Relaxed structures: TaNb3C4

Biaxial strain was applied to TaNb3C4 in the (100) plane. Positive strain is tensile. Indices refer to the conventional cell of the ordered crystal (Pmm2). On the hexagonal axes of the simpler crystal in which Nb and Ta aren't told apart, (100) is of the type {11-20}. The atoms and the rest of the lattice relaxed, so that the only stress is the imposed one.

TaNb3C4 (Pmm2), +1.2% biaxial strain in the (100) plane, relaxed in PBEsol:
{"group": "Pmm2", "cell": {"a": 3.099, "b": 10.801, "c": 5.472}, "sites": [["C", "1a", 0, 0, 0.6648], ["C", "1b", 0, 0.5, 0.3383], ["C", "1c", 0.5, 0, 0.1652], ["C", "1d", 0.5, 0.5, 0.8316], ["C", "2g", 0, 0.2507, 0.9985], ["C", "2h", 0.5, 0.2511, 0.5014], ["Nb", "2g", 0, 0.1349, 0.3319], ["Nb", "2h", 0.5, 0.1345, 0.8325], ["Nb", "2h", 0.5, 0.3653, 0.1681], ["Ta", "2g", 0, 0.3659, 0.6676]]}

TaNb3C4 (Pmm2), +2.4% biaxial strain in the (100) plane, relaxed in PBEsol:
{"group": "Pmm2", "cell": {"a": 3.077, "b": 10.93, "c": 5.536}, "sites": [["C", "1a", 0, 0, 0.6635], ["C", "1b", 0, 0.5, 0.3401], ["C", "1c", 0.5, 0, 0.1638], ["C", "1d", 0.5, 0.5, 0.8326], ["C", "2g", 0, 0.2508, 0.9984], ["C", "2h", 0.5, 0.2512, 0.5016], ["Nb", "2g", 0, 0.135, 0.3312], ["Nb", "2h", 0.5, 0.1345, 0.8319], ["Nb", "2h", 0.5, 0.3653, 0.1688], ["Ta", "2g", 0, 0.366, 0.6682]]}

TaNb3C4 (Pmm2), +3.6% biaxial strain in the (100) plane, relaxed in PBEsol:
{"group": "Pmm2", "cell": {"a": 3.058, "b": 11.058, "c": 5.601}, "sites": [["C", "1a", 0, 0, 0.6628], ["C", "1b", 0, 0.5, 0.3413], ["C", "1c", 0.5, 0, 0.163], ["C", "1d", 0.5, 0.5, 0.8328], ["C", "2g", 0, 0.251, 0.9982], ["C", "2h", 0.5, 0.2512, 0.5017], ["Nb", "2g", 0, 0.135, 0.3309], ["Nb", "2h", 0.5, 0.1346, 0.8316], ["Nb", "2h", 0.5, 0.3652, 0.1693], ["Ta", "2g", 0, 0.3661, 0.6684]]}

TaNb3C4 (Pmm2), +3.6% biaxial strain in the (100) plane, other dimensions held, relaxed in PBEsol:
{"group": "Pmm2", "cell": {"a": 3.12, "b": 11.058, "c": 5.601}, "sites": [["C", "1a", 0, 0, 0.6651], ["C", "1b", 0, 0.5, 0.3392], ["C", "1c", 0.5, 0, 0.1653], ["C", "1d", 0.5, 0.5, 0.8304], ["C", "2g", 0, 0.251, 0.9982], ["C", "2h", 0.5, 0.2514, 0.5017], ["Nb", "2g", 0, 0.1353, 0.3315], ["Nb", "2h", 0.5, 0.1349, 0.8322], ["Nb", "2h", 0.5, 0.365, 0.1687], ["Ta", "2g", 0, 0.3659, 0.6677]]}
